Relaxed structures: HgZn3STe3

One point defect at a time was put into HgZn3STe3: Te vacancy (next to 4 Zn); Zn-on-Hg antisite. The perfect cell has 32 atoms. Its lattice was held, and the atoms relaxed.

HgZn3STe3 (Amm2), relaxed in LDA (SIESTA):
{"group": "Amm2", "cell": {"a": 4.253, "b": 8.445, "c": 11.975}, "sites": [["Hg", "2b", 0.5, 0, 0.2374], ["S", "2a", 0, 0, 0.1166], ["Te", "2a", 0, 0, 0.6215], ["Te", "4e", 0.5, 0.2408, 0.8807], ["Zn", "2b", 0.5, 0, 0.7472], ["Zn", "4d", 0, 0.2291, 0.008]]}

A neutral Te vacancy (next to 4 Zn) in HgZn3STe3 (Amm2), 32-atom cell, relaxed in HSE06 (our DFT code):
31
Lattice="-8.6288 0 0 4.3144 -8.5804 0 0 0 12.1489" pbc="T T T"
Te 2.184 -6.671 1.539
Te -2.188 -6.609 1.458
Te -6.503 -1.975 1.458
Te -2.13 -1.913 1.539
Hg -6.427 -4.3 2.954
Hg -2.112 -4.283 2.954
Zn -0.801 -0.002 3.078
Zn -6.965 -0.002 3.322
Te -4.518 -0.002 4.371
S -0.005 -4.397 4.591
S -4.319 -4.186 4.591
Zn -0.095 -6.422 5.814
Zn -4.41 -2.161 5.814
Zn -4.364 -5.743 6.244
Zn -0.05 -2.84 6.244
Te -2.186 -6.363 7.516
Te 2.07 -6.384 7.47
Te -6.5 -2.22 7.516
Te -2.245 -2.2 7.47
Zn -2.19 -4.277 9.142
Zn 2.125 -4.306 9.142
Hg -2.076 -0.002 9.242
Hg -6.55 -0.002 9.276
Te -0.026 -4.34 10.668
Te -4.34 -4.244 10.668
S -4.313 -0.002 10.698
S -0.02 -0.002 10.783
Zn 0.004 -6.669 12.107
Zn -4.35 -6.53 12.078
Zn -0.036 -2.053 12.078
Zn -4.311 -1.915 12.107

A neutral Te vacancy (next to 4 Zn) in HgZn3STe3 (Amm2), 32-atom cell, relaxed in PBEsol (our DFT code):
31
Lattice="-8.5271 0 0 4.2636 -8.477 0 0 0 12.0099" pbc="T T T"
Te -2.169 -6.549 1.441
Te -6.432 -1.931 1.441
Te 2.152 -6.621 1.538
Te -2.112 -1.86 1.538
Hg -6.377 -4.248 2.928
Hg -2.114 -4.233 2.928
Zn -0.76 -0.002 3.064
Zn -6.868 -0.002 3.295
Te -4.427 -0.002 4.287
S -0.008 -4.347 4.525
S -4.272 -4.133 4.525
Zn -0.085 -6.345 5.743
Zn -4.349 -2.135 5.743
Zn -4.309 -5.682 6.158
Zn -0.046 -2.798 6.158
Te -2.151 -6.287 7.416
Te 2.042 -6.301 7.375
Te -6.414 -2.193 7.416
Te -2.221 -2.179 7.375
Zn 2.1 -4.251 9.031
Zn -2.164 -4.229 9.031
Hg -2.06 -0.002 9.147
Hg -6.473 -0.002 9.182
Te -0.027 -4.287 10.552
Te -4.29 -4.193 10.552
S -4.262 -0.002 10.585
S -0.022 -0.002 10.676
Zn -4.313 -6.455 11.945
Zn -0.049 -2.025 11.945
Zn 0.005 -6.584 11.971
Zn -4.259 -1.896 11.971

A neutral Te vacancy (next to 4 Zn) in HgZn3STe3 (Amm2), 32-atom cell, relaxed in r2SCAN (our DFT code):
31
Lattice="-8.5978 0 0 4.2989 -8.5428 0 0 0 12.1139" pbc="T T T"
Te -2.179 -6.591 1.445
Te -6.478 -1.955 1.445
Te 2.18 -6.651 1.534
Te -2.119 -1.895 1.534
Hg -6.412 -4.277 2.945
Hg -2.114 -4.269 2.945
Zn -0.779 -0.002 3.057
Zn -6.954 -0.002 3.312
Te -4.513 -0.002 4.358
S -0.005 -4.381 4.59
S -4.304 -4.165 4.59
Zn -0.101 -6.395 5.8
Zn -4.4 -2.151 5.8
Zn -4.351 -5.716 6.226
Zn -0.052 -2.83 6.226
Te 2.06 -6.354 7.436
Te -2.239 -2.192 7.436
Te -2.183 -6.332 7.487
Te -6.482 -2.214 7.487
Zn -2.183 -4.257 9.108
Zn 2.116 -4.289 9.108
Hg -2.053 -0.002 9.221
Hg -6.519 -0.002 9.263
Te -0.026 -4.322 10.632
Te -4.325 -4.224 10.632
S -4.288 -0.002 10.687
S -0.015 -0.002 10.781
Zn -4.334 -6.496 12.044
Zn -0.035 -2.05 12.044
Zn 0.009 -6.636 12.072
Zn -4.29 -1.91 12.072

A neutral Te vacancy (next to 4 Zn) in HgZn3STe3 (Amm2), 32-atom cell, relaxed in LDA (SIESTA):
31
Lattice="-8.5059 0 0 4.2529 -8.4451 0 0 0 11.9753" pbc="T T T"
Te -2.177 -6.544 1.456
Te -6.43 -1.905 1.456
Te 2.139 -6.583 1.556
Te -2.114 -1.866 1.556
Hg -6.36 -4.21 2.951
Hg -2.107 -4.238 2.951
Zn -0.799 -0.002 3.109
Zn -6.904 -0.002 3.381
Te -4.378 -0.002 4.208
S 0.003 -4.319 4.484
S -4.25 -4.129 4.484
Zn -0.071 -6.322 5.685
Zn -4.324 -2.127 5.685
Zn -4.284 -5.689 6.111
Zn -0.031 -2.759 6.111
Te 2.039 -6.297 7.34
Te -2.214 -2.151 7.34
Te -2.123 -6.292 7.382
Te -6.376 -2.156 7.382
Zn -2.152 -4.214 8.98
Zn 2.101 -4.234 8.98
Hg -2.06 -0.002 9.145
Hg -6.463 -0.002 9.193
Te -0.022 -4.282 10.519
Te -4.275 -4.166 10.519
S -4.251 -0.002 10.536
S -0.03 -0.002 10.649
Zn -0.001 -6.58 11.945
Zn -4.314 -6.429 11.916
Zn -0.061 -2.019 11.916
Zn -4.254 -1.869 11.945

A neutral Zn-on-Hg antisite in HgZn3STe3 (Amm2), 32-atom cell, relaxed in HSE06 (our DFT code):
{"group": "Cmm2", "cell": {"a": 8.629, "b": 17.161, "c": 12.149}, "sites": [["Hg", "2a", 0, 0, 0.7516], ["Hg", "4e", 0, 0.248, 0.2587], ["S", "4c", 0.25, 0.25, 0.3866], ["S", "4d", 0.2373, 0.5, 0.8767], ["Te", "4c", 0.25, 0.25, 0.8782], ["Te", "4d", 0.2495, 0, 0.3787], ["Te", "4e", 0, 0.1185, 0.1162], ["Te", "4e", 0, 0.1329, 0.6197], ["Te", "4e", 0, 0.3775, 0.6278], ["Te", "4e", 0, 0.3798, 0.1206], ["Zn", "2a", 0, 0, 0.2528], ["Zn", "2b", 0, 0.5, 0.254], ["Zn", "2b", 0, 0.5, 0.7682], ["Zn", "4e", 0, 0.2531, 0.7533], ["Zn", "8f", 0.2459, 0.3658, 0.4953], ["Zn", "8f", 0.247, 0.3859, 0.9898]]}

A neutral Zn-on-Hg antisite in HgZn3STe3 (Amm2), 32-atom cell, relaxed in PBEsol (our DFT code):
{"group": "Cmm2", "cell": {"a": 8.527, "b": 16.954, "c": 12.01}, "sites": [["Hg", "2a", 0, 0, 0.7538], ["Hg", "4e", 0, 0.2477, 0.2598], ["S", "4c", 0.25, 0.25, 0.3875], ["S", "4d", 0.2366, 0.5, 0.8764], ["Te", "4c", 0.25, 0.25, 0.8782], ["Te", "4d", 0.2495, 0, 0.3786], ["Te", "4e", 0, 0.118, 0.1152], ["Te", "4e", 0, 0.1332, 0.6192], ["Te", "4e", 0, 0.3778, 0.6278], ["Te", "4e", 0, 0.38, 0.1201], ["Zn", "2a", 0, 0, 0.2526], ["Zn", "2b", 0, 0.5, 0.254], ["Zn", "2b", 0, 0.5, 0.7681], ["Zn", "4e", 0, 0.2531, 0.7532], ["Zn", "8f", 0.2458, 0.3661, 0.4954], ["Zn", "8f", 0.2467, 0.386, 0.9894]]}

A neutral Zn-on-Hg antisite in HgZn3STe3 (Amm2), 32-atom cell, relaxed in r2SCAN (our DFT code):
{"group": "Cmm2", "cell": {"a": 8.598, "b": 17.086, "c": 12.114}, "sites": [["Hg", "2a", 0, 0, 0.7519], ["Hg", "4e", 0, 0.2476, 0.2591], ["S", "4c", 0.25, 0.25, 0.3887], ["S", "4d", 0.2354, 0.5, 0.8772], ["Te", "4c", 0.25, 0.25, 0.8778], ["Te", "4d", 0.2494, 0, 0.3783], ["Te", "4e", 0, 0.1178, 0.1149], ["Te", "4e", 0, 0.1335, 0.6191], ["Te", "4e", 0, 0.3778, 0.6281], ["Te", "4e", 0, 0.3801, 0.1201], ["Zn", "2a", 0, 0, 0.2524], ["Zn", "2b", 0, 0.5, 0.2539], ["Zn", "2b", 0, 0.5, 0.7687], ["Zn", "4e", 0, 0.2533, 0.7532], ["Zn", "8f", 0.2456, 0.3661, 0.4956], ["Zn", "8f", 0.2464, 0.3859, 0.9894]]}

A neutral Zn-on-Hg antisite in HgZn3STe3 (Amm2), 32-atom cell, relaxed in LDA (SIESTA):
{"group": "Cmm2", "cell": {"a": 8.506, "b": 16.89, "c": 11.975}, "sites": [["Hg", "2a", 0, 0, 0.7586], ["Hg", "4e", 0, 0.2471, 0.2628], ["S", "4c", 0.25, 0.25, 0.3861], ["S", "4d", 0.2378, 0.5, 0.8755], ["Te", "4c", 0.25, 0.25, 0.8782], ["Te", "4d", 0.2492, 0, 0.3784], ["Te", "4e", 0, 0.1191, 0.1148], ["Te", "4e", 0, 0.1318, 0.6194], ["Te", "4e", 0, 0.3783, 0.6275], ["Te", "4e", 0, 0.3787, 0.1208], ["Zn", "2a", 0, 0, 0.2512], ["Zn", "2b", 0, 0.5, 0.2531], ["Zn", "2b", 0, 0.5, 0.7697], ["Zn", "4e", 0, 0.2529, 0.7523], ["Zn", "8f", 0.2458, 0.3655, 0.4949], ["Zn", "8f", 0.2459, 0.3867, 0.989]]}
